Relaxed structures: K2MnTe2

In K2MnTe2, one Mn atom in 6 was replaced by Ag or Bi. All runs used one cell of 30 atoms, in which the atoms and the lattice relaxed.

K2MnTe2 (C2/c), spin-polarized, relaxed in PBE (VASP):
{"group": "C2/c", "cell": {"a": 10.258, "b": 14.303, "c": 7.002, "beta": 133.02}, "sites": [["K", "8f", 0.1772, 0.3572, 0.6772], ["Mn", "4e", 0, 0, 0.25], ["Te", "8f", 0.1974, 0.1074, 0.6974]]}

Ag substituting for Mn in K2MnTe2 (C2/c), 1 in 6, spin-polarized, relaxed in PBE (VASP):
{"group": "C2", "cell": {"a": 10.249, "b": 14.321, "c": 15.863, "beta": 105.31}, "sites": [["Ag", "2b", 0, 0.0824, 0.5], ["K", "4c", 0.0333, 0.4395, 0.642], ["K", "4c", 0.037, 0.2277, 0.1428], ["K", "4c", 0.1281, 0.9415, 0.6825], ["K", "4c", 0.1322, 0.7283, 0.1918], ["K", "4c", 0.2013, 0.9421, 0.9744], ["K", "4c", 0.2108, 0.721, 0.4745], ["Mn", "2a", 0, 0.5849, 0], ["Mn", "4c", 0.164, 0.0824, 0.3353], ["Mn", "4c", 0.1664, 0.5839, 0.8329], ["Te", "4c", 0.0459, 0.1923, 0.6564], ["Te", "4c", 0.0484, 0.4782, 0.1485], ["Te", "4c", 0.12, 0.9779, 0.1835], ["Te", "4c", 0.1205, 0.6894, 0.6849], ["Te", "4c", 0.2131, 0.6918, 0.9814], ["Te", "4c", 0.2205, 0.9702, 0.4767]]}

Bi substituting for Mn in K2MnTe2 (C2/c), 1 in 6, spin-polarized, relaxed in PBE (VASP):
{"group": "C2", "cell": {"a": 10.344, "b": 14.371, "c": 16.454, "beta": 107.28}, "sites": [["Bi", "2b", 0, 0.0537, 0.5], ["K", "4c", 0.0099, 0.4419, 0.6495], ["K", "4c", 0.0418, 0.2307, 0.1367], ["K", "4c", 0.1129, 0.9381, 0.7111], ["K", "4c", 0.1467, 0.7312, 0.1917], ["K", "4c", 0.2033, 0.9464, 0.9786], ["K", "4c", 0.2062, 0.7157, 0.4826], ["Mn", "2a", 0, 0.591, 0], ["Mn", "4c", 0.1557, 0.5885, 0.8358], ["Mn", "4c", 0.1809, 0.0828, 0.3216], ["Te", "4c", 0.0191, 0.1967, 0.6589], ["Te", "4c", 0.057, 0.4824, 0.1455], ["Te", "4c", 0.1, 0.6886, 0.686], ["Te", "4c", 0.1268, 0.9815, 0.1731], ["Te", "4c", 0.2105, 0.6974, 0.9804], ["Te", "4c", 0.2292, 0.9558, 0.4533]]}
